Sc3Co2Hg3 (P-62m)

Sc3Co2Hg3 was derived from Sc3Co2Zn3 (P-62m) by replacing Zn by Hg.

PBEsol: plane-wave DFT (our DFT code), gave the structure
HSE06: hybrid DFT (our DFT code), relaxed for itself
MACE-MPA-0: machine-learned potential, relaxed for itself
MS1: meta-GGA DFT (VASP), at the PBEsol geometry

Computing times, on virtual CPUs of a shared AMD EPYC server
Method | k-points | One run
PBEsol (our DFT code) | 6×6×11 | 2 min on 1 CPU
MS1 (VASP) | 6×6×11 | not given
r2SCAN (our DFT code) | 6×6×11 | 92 s on 1 CPU
HSEsol (our DFT code) | 5×5×9 | 1.9 min on 12 CPUs
HSE06 (our DFT code) | 5×5×9 | 2.1 min on 12 CPUs
MACE-MPA-0 | n/a | under 1 s on 1 CPU
PBEsol+DMFT (w2dynamics) | 12×6×6 | not given
One run is the wall time to compute the 8-atom cell from scratch, at fixed geometry with those k-points, plus any analysis of its bands, orbitals and charges, which differs between methods. DMFT's k-points and times are for primitive cells, which can have fewer atoms, and one run covers its bands and all the iterations of its loop.

HSE06 tends to make a metal's bands too wide and its moments too large, so a GGA is often nearer to measurement. MS1 is a meta-GGA “made simple”, with one fitted parameter. The density of states is a broadened average over interpolated bands, and can be 20% or more from the value at the Fermi level itself. The spins were started parallel, and another order may lie lower.

The crystal is hexagonal (P-62m). Its primitive cell in POSCAR format:
Sc3Co2Hg3
1.0
7.0698 0 0
-3.5349 6.1226 0
0 0 3.2601
Sc Co Hg
3 2 3
Direct
0 0.5784 0
0.5784 0 0
0.4216 0.4216 0
0.6667 0.3333 0.5
0.3333 0.6667 0.5
0 0.239 0.5
0.239 0 0.5
0.761 0.761 0.5

At 0 K, PBEsol finds no imaginary vibration at the zone centre, though r2SCAN in our DFT code finds it unstable, with imaginary vibration at the zone centre (down to 388i cm⁻¹).

Property | PBEsol | HSE06 | MACE-MPA-0 | MS1
Formation energy (eV/atom) | −0.389 | n/a | −0.311 | n/a
Spin moment per atom (μB) | 0.02 | 0.24 | n/a | 0.15
Volume per atom (Å³) | 17.64 | n/a | 18.58 | n/a
Bulk modulus (GPa) | 105 | n/a | 79 | n/a
Density of states at E_F (states/eV per atom) | 0.79 | 0.60 | n/a | 0.78
Shear modulus (GPa) | 43 | n/a | 36 | n/a

It has no band gap in PBEsol, and the states at the Fermi level are mainly Sc d and Co d. It has none in HSEsol or HSE06 either. Dynamical mean-field theory (PBEsol+DMFT in w2dynamics; U = 7.3 eV and J = 0.88 eV on Co d) describes the paramagnet at 600 K. Such results depend on U and J. The paramagnet is a Fermi liquid. It has a mass enhancement of 1.3 and no large unscreened d moment.